Trigonal LaY2ScO6 from first principles

This crystal was modelled from Y3ScO6 (R3; itself made from Y2O3 by substitution) by replacing 33.3% of the Y by La in an ordered pattern.

The geometry is from PBE (Quantum ESPRESSO, 40 Ry cutoff) under symmetry constraints. Single-point runs followed with the hybrid HSE06 (VASP) and r2SCAN (VASP). Values from the machine-learned potential SevenNet-l3i5+D3(BJ) follow a separate relaxation.

Computing times, on virtual CPUs of a shared server
Method | k-points | One run
PBE (Quantum ESPRESSO) | 6×6×6 | 4.5 min on 2 CPUs
r2SCAN (VASP) | 6×6×6 | not given
HSE06 (VASP) | 3×3×3 | not given
SevenNet-l3i5+D3(BJ) | n/a | under 1 s on 1 CPU
One run is the wall time to compute the 10-atom cell from scratch, at fixed geometry with those k-points, plus any analysis of its bands, orbitals and charges, which differs between methods.

The HSE06 k-mesh misses a band edge, which was reached by a step of 0.10 eV along the PBE bands. In PBE, the valence edge lies off the points of symmetry and was only roughly located, which at times puts the hole mass 10% or more off.

The crystal is trigonal, R3 (No. 146, hexagonal axes), with a = 5.819 Å, c = 14.801 Å. Its sites are O 9b (0.3248, 0.2924, 0.2538), 9b (0.4103, 0.0386, 0.0878); Sc 3a (0, 0, 0.8555); La 3a (0, 0, 0.1266); Y 3a (0, 0, 0.3541), 3a (0, 0, 0.6388). La has 6 O at 2.35 to 2.61 Å; Y has 6 O at 2.21 to 2.35 Å; Sc has 6 O at 2.11 to 2.20 Å.

Property | Method and value
Band gap (eV) | PBE gives 4.33, HSE06 gives 5.89, r2SCAN gives 4.86
Formation energy (eV/atom) | PBE gives −3.486, SevenNet-l3i5+D3(BJ) gives −3.564
Volume per atom (Å³) | PBE gives 14.47, SevenNet-l3i5+D3(BJ) gives 14.25
Bulk modulus (GPa) | SevenNet-l3i5+D3(BJ) gives 132
Harmonic-mean electron mass (m_e) | PBE gives 0.889
Harmonic-mean hole mass (m_e) | PBE gives 2.01

In PBE the gap is indirect; the valence edge is mainly O p.

At 0 K, SevenNet-l3i5+D3(BJ) finds no imaginary vibration in a supercell of 80 atoms. Its PBE energy of mixing from Y3ScO6 and La3ScO6 in the R3 structure is −7 meV/atom.